Relaxed structures: PbSn3Se4

In PbSn3Se4, a fraction x of the Se atoms was replaced by S. Every composition used one cell of 8 atoms with 4 of these sites, and the atoms and the lattice relaxed.

PbSn3Se4 (Cmmm), relaxed in LDA (VASP):
{"group": "Cmmm", "cell": {"a": 8.405, "b": 11.875, "c": 4.195}, "sites": [["Pb", "2a", 0, 0, 0], ["Se", "4h", 0.2444, 0.5, 0.5], ["Se", "4i", 0, 0.2527, 0], ["Sn", "2b", 0, 0.5, 0], ["Sn", "4f", 0.25, 0.25, 0.5]]}

PbSn3Se4 (Cmmm), relaxed in SOGGA11 (VASP):
{"group": "Cmmm", "cell": {"a": 8.427, "b": 11.901, "c": 4.202}, "sites": [["Pb", "2a", 0, 0, 0], ["Se", "4h", 0.243, 0.5, 0.5], ["Se", "4i", 0, 0.2534, 0], ["Sn", "2b", 0, 0.5, 0], ["Sn", "4f", 0.25, 0.25, 0.5]]}

PbSn3Se4 (Cmmm), relaxed in LAK (VASP):
{"group": "Cmmm", "cell": {"a": 8.781, "b": 12.414, "c": 4.39}, "sites": [["Pb", "2a", 0, 0, 0], ["Se", "4h", 0.2454, 0.5, 0.5], ["Se", "4i", 0, 0.2523, 0], ["Sn", "2b", 0, 0.5, 0], ["Sn", "4f", 0.25, 0.25, 0.5]]}

PbSn3Se4 (Cmmm), relaxed in HISS+SOC (our DFT code):
{"group": "Cmmm", "cell": {"a": 8.586, "b": 12.064, "c": 4.239}, "sites": [["Pb", "2a", 0, 0, 0], ["Se", "4h", 0.2444, 0.5, 0.5], ["Se", "4i", 0, 0.2527, 0], ["Sn", "2b", 0, 0.5, 0], ["Sn", "4f", 0.25, 0.25, 0.5]]}

PbSn3Se4 (Cmmm), relaxed in WC (SIESTA):
{"group": "Cmmm", "cell": {"a": 8.532, "b": 12.062, "c": 4.266}, "sites": [["Pb", "2a", 0, 0, 0], ["Se", "4h", 0.2449, 0.5, 0.5], ["Se", "4i", 0, 0.2525, 0], ["Sn", "2b", 0, 0.5, 0], ["Sn", "4f", 0.25, 0.25, 0.5]]}

PbSn3Se3S (Amm2), relaxed in PBEsol (our DFT code):
{"group": "Amm2", "cell": {"a": 4.192, "b": 11.87, "c": 8.394}, "sites": [["Pb", "2a", 0, 0, 0.0069], ["S", "2b", 0.5, 0, 0.2565], ["Se", "2b", 0.5, 0, 0.7447], ["Se", "4d", 0, 0.2472, 0.4992], ["Sn", "2a", 0, 0, 0.4925], ["Sn", "4e", 0.5, 0.2467, 0.2505]]}

PbSn3Se3S (Amm2), relaxed in SOGGA11 (VASP):
{"group": "Amm2", "cell": {"a": 4.169, "b": 11.805, "c": 8.347}, "sites": [["Pb", "2a", 0, 0, 0.0075], ["S", "2b", 0.5, 0, 0.258], ["Se", "2b", 0.5, 0, 0.7431], ["Se", "4d", 0, 0.2466, 0.4996], ["Sn", "2a", 0, 0, 0.4922], ["Sn", "4e", 0.5, 0.2464, 0.25]]}

PbSn3Se3S (Amm2), relaxed in LAK (VASP) (doubtful: it relaxed to a cell whose proportions differ from the given one's by over 8%):
{"group": "Amm2", "cell": {"a": 4.21, "b": 12.366, "c": 9.502}, "sites": [["Pb", "2a", 0, 0, 0.0295], ["S", "2b", 0.5, 0, 0.2273], ["Se", "2b", 0.5, 0, 0.7298], ["Se", "4d", 0, 0.2466, 0.4682], ["Sn", "2a", 0, 0, 0.5325], ["Sn", "4e", 0.5, 0.2388, 0.2723]]}

PbSn3Se2S2 (Cmmm), unstable to distortion according to a learned potential, relaxed in PBEsol (our DFT code):
{"group": "Cmmm", "cell": {"a": 8.338, "b": 11.762, "c": 4.164}, "sites": [["Pb", "2a", 0, 0, 0], ["S", "4i", 0, 0.253, 0], ["Se", "4h", 0.2443, 0.5, 0.5], ["Sn", "2b", 0, 0.5, 0], ["Sn", "4f", 0.25, 0.25, 0.5]]}

PbSn3Se2S2 (Cmmm), unstable to distortion according to a learned potential, relaxed in LDA (VASP):
{"group": "Cmmm", "cell": {"a": 8.274, "b": 11.671, "c": 4.132}, "sites": [["Pb", "2a", 0, 0, 0], ["S", "4i", 0, 0.253, 0], ["Se", "4h", 0.2442, 0.5, 0.5], ["Sn", "2b", 0, 0.5, 0], ["Sn", "4f", 0.25, 0.25, 0.5]]}

PbSn3Se2S2 (Cmmm), unstable to distortion according to a learned potential, relaxed in SOGGA11 (VASP):
{"group": "Cmmm", "cell": {"a": 8.293, "b": 11.699, "c": 4.139}, "sites": [["Pb", "2a", 0, 0, 0], ["S", "4i", 0, 0.2538, 0], ["Se", "4h", 0.2432, 0.5, 0.5], ["Sn", "2b", 0, 0.5, 0], ["Sn", "4f", 0.25, 0.25, 0.5]]}

PbSn3Se2S2 (Cmmm), unstable to distortion according to a learned potential, relaxed in LAK (VASP):
{"group": "Cmmm", "cell": {"a": 8.64, "b": 12.179, "c": 4.32}, "sites": [["Pb", "2a", 0, 0, 0], ["S", "4i", 0, 0.2523, 0], ["Se", "4h", 0.2451, 0.5, 0.5], ["Sn", "2b", 0, 0.5, 0], ["Sn", "4f", 0.25, 0.25, 0.5]]}

PbSn3Se2S2 (Cmmm), unstable to distortion according to a learned potential, relaxed in HISS+SOC (our DFT code):
{"group": "Cmmm", "cell": {"a": 8.448, "b": 11.861, "c": 4.176}, "sites": [["Pb", "2a", 0, 0, 0], ["S", "4i", 0, 0.2532, 0], ["Se", "4h", 0.2443, 0.5, 0.5], ["Sn", "2b", 0, 0.5, 0], ["Sn", "4f", 0.25, 0.25, 0.5]]}

PbSn3Se2S2 (Cmmm), unstable to distortion according to a learned potential, relaxed in WC (SIESTA):
{"group": "Cmmm", "cell": {"a": 8.395, "b": 11.848, "c": 4.195}, "sites": [["Pb", "2a", 0, 0, 0], ["S", "4i", 0, 0.2527, 0], ["Se", "4h", 0.2447, 0.5, 0.5], ["Sn", "2b", 0, 0.5, 0], ["Sn", "4f", 0.25, 0.25, 0.5]]}

PbSn3SeS3 (Amm2), relaxed in PBEsol (our DFT code):
{"group": "Amm2", "cell": {"a": 4.118, "b": 11.659, "c": 8.307}, "sites": [["Pb", "2a", 0, 0, 0.0094], ["S", "2b", 0.5, 0, 0.2561], ["S", "4d", 0, 0.2469, 0.487], ["Se", "2b", 0.5, 0, 0.744], ["Sn", "2a", 0, 0, 0.4953], ["Sn", "4e", 0.5, 0.2464, 0.2606]]}

PbSn3SeS3 (Amm2), relaxed in SOGGA11 (VASP):
{"group": "Amm2", "cell": {"a": 4.101, "b": 11.59, "c": 8.207}, "sites": [["Pb", "2a", 0, 0, 0.0077], ["S", "2b", 0.5, 0, 0.258], ["S", "4d", 0, 0.2463, 0.4989], ["Se", "2b", 0.5, 0, 0.7436], ["Sn", "2a", 0, 0, 0.4924], ["Sn", "4e", 0.5, 0.2466, 0.2502]]}

PbSn3S4 (Cmmm), unstable to distortion according to a learned potential, relaxed in SOGGA11 (VASP):
{"group": "Cmmm", "cell": {"a": 8.135, "b": 11.491, "c": 4.063}, "sites": [["Pb", "2a", 0, 0, 0], ["S", "4h", 0.2426, 0.5, 0.5], ["S", "4i", 0, 0.2535, 0], ["Sn", "2b", 0, 0.5, 0], ["Sn", "4f", 0.25, 0.25, 0.5]]}

PbSn3S4 (Cmmm), unstable to distortion according to a learned potential, relaxed in LAK (VASP):
{"group": "Cmmm", "cell": {"a": 8.461, "b": 11.964, "c": 4.232}, "sites": [["Pb", "2a", 0, 0, 0], ["S", "4h", 0.2453, 0.5, 0.5], ["S", "4i", 0, 0.2524, 0], ["Sn", "2b", 0, 0.5, 0], ["Sn", "4f", 0.25, 0.25, 0.5]]}

PbSn3S4 (Cmmm), unstable to distortion according to a learned potential, relaxed in HISS+SOC (our DFT code):
{"group": "Cmmm", "cell": {"a": 8.276, "b": 11.692, "c": 4.132}, "sites": [["Pb", "2a", 0, 0, 0], ["S", "4h", 0.2446, 0.5, 0.5], ["S", "4i", 0, 0.2525, 0], ["Sn", "2b", 0, 0.5, 0], ["Sn", "4f", 0.25, 0.25, 0.5]]}

PbSn3S4 (Cmmm), unstable to distortion according to a learned potential, relaxed in WC (SIESTA):
{"group": "Cmmm", "cell": {"a": 8.227, "b": 11.629, "c": 4.112}, "sites": [["Pb", "2a", 0, 0, 0], ["S", "4h", 0.244, 0.5, 0.5], ["S", "4i", 0, 0.2529, 0], ["Sn", "2b", 0, 0.5, 0], ["Sn", "4f", 0.25, 0.25, 0.5]]}
